Relaxed structures: BaSrNi2Zn2Ge4

Superlattices of BaSrNi2Zn2Ge4 and BaSrNi2Zn2Si4 were built with (001) interfaces. Each has n planes of Ge and then n of Si, and n was varied. Indices refer to the conventional cell of the ordered crystal (C222). On the tetragonal axes of the simpler crystal in which Ba and Sr aren't told apart, (001) is of the type {110}. Each stands free: its atoms and lattice relaxed, so the two kinds of layer share one in-plane lattice. The two pure crystals are given unstrained, in the same structure.

BaSrNi2Zn2Ge4 (C222), relaxed in r2SCAN+rVV10:
{"group": "C222", "cell": {"a": 6.002, "b": 10.567, "c": 6.037}, "sites": [["Ba", "2a", 0, 0, 0], ["Ge", "4g", 0, 0.3675, 0], ["Ge", "4h", 0, 0.1268, 0.5], ["Ni", "4k", 0.25, 0.25, 0.2579], ["Sr", "2c", 0, 0.5, 0.5], ["Zn", "4k", 0.25, 0.25, 0.7423]]}

BaSrNi2Zn2Si2Ge2 (C222), 1 + 1 superlattice, relaxed in PBEsol:
{"group": "C222", "cell": {"a": 5.86, "b": 10.295, "c": 6.07}, "sites": [["Ba", "2a", 0, 0, 0], ["Ge", "4g", 0, 0.3589, 0], ["Ni", "4k", 0.25, 0.25, 0.2836], ["Si", "4h", 0, 0.1193, 0.5], ["Sr", "2c", 0, 0.5, 0.5], ["Zn", "4k", 0.25, 0.25, 0.7214]]}

BaSrNi2Zn2Si2Ge2 (C222), 1 + 1 superlattice, relaxed in r2SCAN+rVV10:
{"group": "C222", "cell": {"a": 5.79, "b": 10.551, "c": 6.159}, "sites": [["Ba", "2a", 0, 0, 0], ["Ge", "4g", 0, 0.3434, 0], ["Ni", "4k", 0.25, 0.25, 0.285], ["Si", "4h", 0, 0.1171, 0.5], ["Sr", "2c", 0, 0.5, 0.5], ["Zn", "4k", 0.25, 0.25, 0.7095]]}

BaSrNi2Zn2Si2Ge2 (C222), 1 + 1 superlattice, relaxed in HSE06:
{"group": "C222", "cell": {"a": 5.781, "b": 10.646, "c": 6.254}, "sites": [["Ba", "2a", 0, 0, 0], ["Ge", "4g", 0, 0.3353, 0], ["Ni", "4k", 0.25, 0.25, 0.2865], ["Si", "4h", 0, 0.1148, 0.5], ["Sr", "2c", 0, 0.5, 0.5], ["Zn", "4k", 0.25, 0.25, 0.7034]]}

BaSrNi2Zn2Si2Ge2 (P2), 2 + 2 superlattice, relaxed in PBEsol:
{"group": "P2", "cell": {"a": 5.927, "b": 11.963, "c": 5.93, "beta": 119.79}, "sites": [["Ba", "1a", 0, 0.0009, 0], ["Ba", "1a", 0, 0.4991, 0], ["Ge", "2e", 0.1292, 0.7464, 0.8701], ["Ge", "2e", 0.3663, 0.0042, 0.6331], ["Ni", "1b", 0, 0.372, 0.5], ["Ni", "1b", 0, 0.8724, 0.5], ["Ni", "1c", 0.5, 0.1424, 0], ["Ni", "1c", 0.5, 0.6124, 0], ["Si", "2e", 0.1235, 0.2533, 0.878], ["Si", "2e", 0.3744, 0.4962, 0.6251], ["Sr", "1d", 0.5, 0.2514, 0.5], ["Sr", "1d", 0.5, 0.7482, 0.5], ["Zn", "1b", 0, 0.1391, 0.5], ["Zn", "1b", 0, 0.6167, 0.5], ["Zn", "1c", 0.5, 0.373, 0], ["Zn", "1c", 0.5, 0.8722, 0]]}

BaSrNi2Zn2Si2Ge2 (P2), 2 + 2 superlattice, relaxed in HSE06:
{"group": "P2", "cell": {"a": 5.972, "b": 12.123, "c": 5.974, "beta": 119.38}, "sites": [["Ba", "1a", 0, 0.0013, 0], ["Ba", "1a", 0, 0.4989, 0], ["Ge", "2e", 0.1279, 0.7467, 0.8706], ["Ge", "2e", 0.3669, 0.0038, 0.6321], ["Ni", "1b", 0, 0.3707, 0.5], ["Ni", "1b", 0, 0.8723, 0.5], ["Ni", "1c", 0.5, 0.1451, 0], ["Ni", "1c", 0.5, 0.6106, 0], ["Si", "2e", 0.1224, 0.2531, 0.8793], ["Si", "2e", 0.3761, 0.4966, 0.6239], ["Sr", "1d", 0.5, 0.2516, 0.5], ["Sr", "1d", 0.5, 0.7479, 0.5], ["Zn", "1b", 0, 0.1389, 0.5], ["Zn", "1b", 0, 0.6171, 0.5], ["Zn", "1c", 0.5, 0.3731, 0], ["Zn", "1c", 0.5, 0.872, 0]]}

BaSrNi2Zn2Si4 (C222), relaxed in PBEsol:
{"group": "C222", "cell": {"a": 5.908, "b": 10.117, "c": 5.902}, "sites": [["Ba", "2a", 0, 0, 0], ["Ni", "4k", 0.25, 0.25, 0.2561], ["Si", "4g", 0, 0.3731, 0], ["Si", "4h", 0, 0.1241, 0.5], ["Sr", "2c", 0, 0.5, 0.5], ["Zn", "4k", 0.25, 0.25, 0.7443]]}

BaSrNi2Zn2Si4 (C222), relaxed in r2SCAN+rVV10:
{"group": "C222", "cell": {"a": 5.948, "b": 10.164, "c": 5.949}, "sites": [["Ba", "2a", 0, 0, 0], ["Ni", "4k", 0.25, 0.25, 0.2575], ["Si", "4g", 0, 0.3723, 0], ["Si", "4h", 0, 0.1246, 0.5], ["Sr", "2c", 0, 0.5, 0.5], ["Zn", "4k", 0.25, 0.25, 0.7437]]}

BaSrNi2Zn2Si4 (C222), relaxed in HSE06:
{"group": "C222", "cell": {"a": 5.98, "b": 10.179, "c": 5.983}, "sites": [["Ba", "2a", 0, 0, 0], ["Ni", "4k", 0.25, 0.25, 0.2595], ["Si", "4g", 0, 0.3748, 0], ["Si", "4h", 0, 0.1225, 0.5], ["Sr", "2c", 0, 0.5, 0.5], ["Zn", "4k", 0.25, 0.25, 0.7441]]}
